Computed properties of Co11Pb3Si2 (P4/mmm)

Co11Pb3Si2 was derived from Fe11Si5 (Pm-3m) by replacing Fe by Co, then replacing 60% of the Si by Pb in an ordered pattern.

Method
Structure relaxed by PBEsol in the program VASP. Also run on that structure: the hybrid HSE06 (our DFT code).

Computing times, on virtual CPUs of a shared AMD EPYC server
Method | k-points | One run
PBEsol (VASP) | 6×6×6 | not given
SCAN+rVV10 (VASP) | 6×6×6 | not given
r2SCAN (our DFT code) | 6×6×6 | 1.9 min on 12 CPUs
HSE06 (our DFT code) | 6×6×6 | 1.9 min on 16 CPUs
PBEsol+DMFT (w2dynamics) | 6×6×6 | not given
One run is the wall time to compute the 16-atom cell from scratch, at fixed geometry with those k-points, plus any analysis of its bands, orbitals and charges, which differs between methods. DMFT's k-points and times are for primitive cells, which can have fewer atoms, and one run covers its bands and all the iterations of its loop.

The anisotropy is the energy with the spins across an axis, as a mean over such directions, less that with them along it. Here that axis is the crystal's main axis of symmetry. It is the spin-orbit part alone, with no dipolar or shape energy, for a perfectly ordered crystal at 0 K, from the magnetic force theorem on a finer k-mesh than the one listed (in the first method, 11×11×12). In tests on 17 metals, PBEsol gave the measured sign for 16, but came within a factor of two for only 10. HSE06 tends to make a metal's bands too wide and its moments too large, so a GGA is often nearer to measurement. The spins were started parallel, and another order may lie lower.

Structure
data_Co11Pb3Si2
_symmetry_space_group_name_H-M 'P4/mmm'
_symmetry_Int_Tables_number 123
_cell_length_a 6.085
_cell_length_b 6.085
_cell_length_c 5.412
_cell_angle_alpha 90
_cell_angle_beta 90
_cell_angle_gamma 90
loop_
_atom_site_label
_atom_site_fract_x
_atom_site_fract_y
_atom_site_fract_z
Si1 0 0 0
Pb1 0.5 0.5 0.5
Pb2 0 0.5 0
Si2 0 0 0.5
Co1 0 0.5 0.5
Co2 0.5 0.5 0
Co3 0.2201 0.2201 0.2619

Stability
At 0 K, PBEsol in our DFT code finds no imaginary vibration at the zone centre, though the machine-learned potential SevenNet-0 finds it unstable, with imaginary vibration at the zone centre (down to 37i cm⁻¹). In PBEsol it is unstable against its elements.

Properties
Method | Formation energy (eV/atom) | Spin moment per atom (μB) | Volume per atom (Å³) | Magnetocrystalline anisotropy (positive for an easy axis), in meV/atom
PBEsol | 0.154 | 0.57 | 12.52 | 0.157
HSE06 | n/a | 0.97 | n/a | n/a

It has no band gap in PBEsol, and the states at the Fermi level are mainly Co d. It has none in HSE06 either. Dynamical mean-field theory (PBEsol+DMFT in w2dynamics; U = 7.3 eV and J = 0.88 eV on Co d) describes the paramagnet at 600 K. Such results depend on U and J. The paramagnet is a metal whose quasiparticles are damped, so its mass enhancement is rough. It has a mass enhancement of 3.3 and unscreened d moments of up to 1.6 μB.